Computed properties of Sr6HfO8 (Fm-3m)

The starting structure is a calculated one, made by putting other elements into a structure from the Materials Project or the Crystallography Open Database and relaxing it with the learned potential PET-OMat.

Method
Structure relaxed by PBEsol in our DFT code. Relaxed separately: the machine-learned potential MACE-MPA-0.

Computing times, on virtual CPUs of a shared AMD EPYC server
Method | k-points | One run
PBEsol (our DFT code) | 5×5×5 | 27 s on 1 CPU
r2SCAN (Quantum ESPRESSO) | 5×5×5 | not given
SCAN+rVV10 (VASP) | 5×5×5 | not given
DD-r2SCANH (our DFT code) | 3×3×3 | 66 s on 2 CPUs
HSE06 (VASP) | 2×2×2 | not given
MACE-MPA-0 | n/a | under 1 s on 1 CPU
One run is the wall time to compute the 15-atom cell from scratch, at fixed geometry with those k-points, plus any analysis of its bands, orbitals and charges, which differs between methods. One run of DD-r2SCANH (our DFT code) leaves out the run for its permittivity. Semilocal runs correct the energies, forces and stresses of HSE06 (VASP) for a coarse k-mesh, and a single run's time leaves them out.

Structure
data_Sr6HfO8
_symmetry_space_group_name_H-M 'Fm-3m'
_symmetry_Int_Tables_number 225
_cell_length_a 10.062
_cell_length_b 10.062
_cell_length_c 10.062
_cell_angle_alpha 90
_cell_angle_beta 90
_cell_angle_gamma 90
loop_
_atom_site_label
_atom_site_fract_x
_atom_site_fract_y
_atom_site_fract_z
O1 0.25 0.25 0.25
O2 0 0 0.2107
Sr1 0 0.25 0.25
Hf1 0 0 0

Sr has 6 O at 2.52 to 2.55 Å; Hf has 6 O at 2.12 Å.

Properties
Property | Method and value
Formation energy (eV/atom) | PBEsol gives −2.999, MACE-MPA-0 gives −3.076
Bulk modulus (GPa) | PBEsol gives 94, MACE-MPA-0 gives 81
Shear modulus (GPa) | PBEsol gives 59, MACE-MPA-0 gives 54

Stability
At 0 K, PBEsol finds no imaginary vibration at the zone centre.